Relaxed structures: Cs3ClI2

In Cs3ClI2, every Cs atom was replaced by K or Rb. Each began in the structure of Cs3ClI2, and the atoms and the lattice relaxed within its symmetry.

Cs3ClI2 (P-3m1), relaxed in PBEsol (Quantum ESPRESSO):
{"group": "P-3m1", "cell": {"a": 5.189, "c": 12.891}, "sites": [["Cl", "1b", 0, 0, 0.5], ["Cs", "1a", 0, 0, 0], ["Cs", "2d", "1/3", "2/3", 0.3582], ["I", "2d", "1/3", "2/3", 0.8208]]}

Cs3ClI2 (P-3m1), relaxed in r2SCAN (VASP):
{"group": "P-3m1", "cell": {"a": 5.305, "c": 13.055}, "sites": [["Cl", "1b", 0, 0, 0.5], ["Cs", "1a", 0, 0, 0], ["Cs", "2d", "1/3", "2/3", 0.3596], ["I", "2d", "1/3", "2/3", 0.8199]]}

Cs3ClI2 (P-3m1), relaxed in AM05 (VASP):
{"group": "P-3m1", "cell": {"a": 5.312, "c": 13.175}, "sites": [["Cl", "1b", 0, 0, 0.5], ["Cs", "1a", 0, 0, 0], ["Cs", "2d", "1/3", "2/3", 0.3561], ["I", "2d", "1/3", "2/3", 0.8219]]}

Cs3ClI2 (P-3m1), relaxed in r2SCAN+D4 (VASP):
{"group": "P-3m1", "cell": {"a": 5.281, "c": 12.976}, "sites": [["Cl", "1b", 0, 0, 0.5], ["Cs", "1a", 0, 0, 0], ["Cs", "2d", "1/3", "2/3", 0.36], ["I", "2d", "1/3", "2/3", 0.8198]]}

Cs3ClI2 (P-3m1), relaxed in TM (VASP):
{"group": "P-3m1", "cell": {"a": 5.249, "c": 12.801}, "sites": [["Cl", "1b", 0, 0, 0.5], ["Cs", "1a", 0, 0, 0], ["Cs", "2d", "1/3", "2/3", 0.3614], ["I", "2d", "1/3", "2/3", 0.8189]]}

Cs3ClI2 (P-3m1), relaxed in PBEsol+D3 (SIESTA):
{"group": "P-3m1", "cell": {"a": 5.185, "c": 12.925}, "sites": [["Cl", "1b", 0, 0, 0.5], ["Cs", "1a", 0, 0, 0], ["Cs", "2d", "1/3", "2/3", 0.3582], ["I", "2d", "1/3", "2/3", 0.8207]]}

K3ClI2 (P-3m1), relaxed in HSE06 (VASP):
{"group": "P-3m1", "cell": {"a": 4.851, "c": 11.987}, "sites": [["Cl", "1b", 0, 0, 0.5], ["I", "2d", "1/3", "2/3", 0.821], ["K", "1a", 0, 0, 0], ["K", "2d", "1/3", "2/3", 0.3578]]}

K3ClI2 (P-3m1), relaxed in PBEsol (Quantum ESPRESSO):
{"group": "P-3m1", "cell": {"a": 4.737, "c": 11.746}, "sites": [["Cl", "1b", 0, 0, 0.5], ["I", "2d", "1/3", "2/3", 0.8205], ["K", "1a", 0, 0, 0], ["K", "2d", "1/3", "2/3", 0.359]]}

K3ClI2 (P-3m1), relaxed in TM (VASP):
{"group": "P-3m1", "cell": {"a": 4.757, "c": 11.681}, "sites": [["Cl", "1b", 0, 0, 0.5], ["I", "2d", "1/3", "2/3", 0.8198], ["K", "1a", 0, 0, 0], ["K", "2d", "1/3", "2/3", 0.36]]}

K3ClI2 (P-3m1), relaxed in PBEsol+D3 (SIESTA):
{"group": "P-3m1", "cell": {"a": 4.724, "c": 11.696}, "sites": [["Cl", "1b", 0, 0, 0.5], ["I", "2d", "1/3", "2/3", 0.8218], ["K", "1a", 0, 0, 0], ["K", "2d", "1/3", "2/3", 0.357]]}

Rb3ClI2 (P-3m1), relaxed in PBEsol (Quantum ESPRESSO):
{"group": "P-3m1", "cell": {"a": 4.95, "c": 12.297}, "sites": [["Cl", "1b", 0, 0, 0.5], ["I", "2d", "1/3", "2/3", 0.8208], ["Rb", "1a", 0, 0, 0], ["Rb", "2d", "1/3", "2/3", 0.3583]]}

Rb3ClI2 (P-3m1), relaxed in r2SCAN (VASP):
{"group": "P-3m1", "cell": {"a": 5.033, "c": 12.4}, "sites": [["Cl", "1b", 0, 0, 0.5], ["I", "2d", "1/3", "2/3", 0.8201], ["Rb", "1a", 0, 0, 0], ["Rb", "2d", "1/3", "2/3", 0.3592]]}

Rb3ClI2 (P-3m1), relaxed in AM05 (VASP):
{"group": "P-3m1", "cell": {"a": 5.058, "c": 12.538}, "sites": [["Cl", "1b", 0, 0, 0.5], ["I", "2d", "1/3", "2/3", 0.8216], ["Rb", "1a", 0, 0, 0], ["Rb", "2d", "1/3", "2/3", 0.3566]]}

Rb3ClI2 (P-3m1), relaxed in r2SCAN+D4 (VASP):
{"group": "P-3m1", "cell": {"a": 5.011, "c": 12.33}, "sites": [["Cl", "1b", 0, 0, 0.5], ["I", "2d", "1/3", "2/3", 0.8201], ["Rb", "1a", 0, 0, 0], ["Rb", "2d", "1/3", "2/3", 0.3594]]}

Rb3ClI2 (P-3m1), relaxed in TM (VASP):
{"group": "P-3m1", "cell": {"a": 4.975, "c": 12.206}, "sites": [["Cl", "1b", 0, 0, 0.5], ["I", "2d", "1/3", "2/3", 0.8196], ["Rb", "1a", 0, 0, 0], ["Rb", "2d", "1/3", "2/3", 0.3601]]}

Rb3ClI2 (P-3m1), relaxed in PBEsol+D3 (SIESTA):
{"group": "P-3m1", "cell": {"a": 4.946, "c": 12.287}, "sites": [["Cl", "1b", 0, 0, 0.5], ["I", "2d", "1/3", "2/3", 0.8215], ["Rb", "1a", 0, 0, 0], ["Rb", "2d", "1/3", "2/3", 0.357]]}

Rb3ClI2 (P-3m1), held on the lattice of Cs3ClI2, relaxed in HSE06 (VASP):
{"group": "P-3m1", "cell": {"a": 5.318, "c": 13.172}, "sites": [["Cl", "1b", 0, 0, 0.5], ["I", "2d", "1/3", "2/3", 0.823], ["Rb", "1a", 0, 0, 0], ["Rb", "2d", "1/3", "2/3", 0.3535]]}

Rb3ClI2 (P-3m1), held on the lattice of Cs3ClI2, relaxed in PBEsol (Quantum ESPRESSO):
{"group": "P-3m1", "cell": {"a": 5.188, "c": 12.891}, "sites": [["Cl", "1b", 0, 0, 0.5], ["I", "2d", "1/3", "2/3", 0.8226], ["Rb", "1a", 0, 0, 0], ["Rb", "2d", "1/3", "2/3", 0.3546]]}

Rb3ClI2 (P-3m1), held on the lattice of Cs3ClI2, relaxed in r2SCAN (VASP):
{"group": "P-3m1", "cell": {"a": 5.304, "c": 13.058}, "sites": [["Cl", "1b", 0, 0, 0.5], ["I", "2d", "1/3", "2/3", 0.8222], ["Rb", "1a", 0, 0, 0], ["Rb", "2d", "1/3", "2/3", 0.3551]]}

Rb3ClI2 (P-3m1), held on the lattice of Cs3ClI2, relaxed in TM (VASP):
{"group": "P-3m1", "cell": {"a": 5.249, "c": 12.807}, "sites": [["Cl", "1b", 0, 0, 0.5], ["I", "2d", "1/3", "2/3", 0.8216], ["Rb", "1a", 0, 0, 0], ["Rb", "2d", "1/3", "2/3", 0.3562]]}

Rb3ClI2 (P-3m1), held on the lattice of Cs3ClI2, relaxed in PBEsol+D3 (SIESTA):
{"group": "P-3m1", "cell": {"a": 5.185, "c": 12.923}, "sites": [["Cl", "1b", 0, 0, 0.5], ["I", "2d", "1/3", "2/3", 0.8231], ["Rb", "1a", 0, 0, 0], ["Rb", "2d", "1/3", "2/3", 0.3539]]}
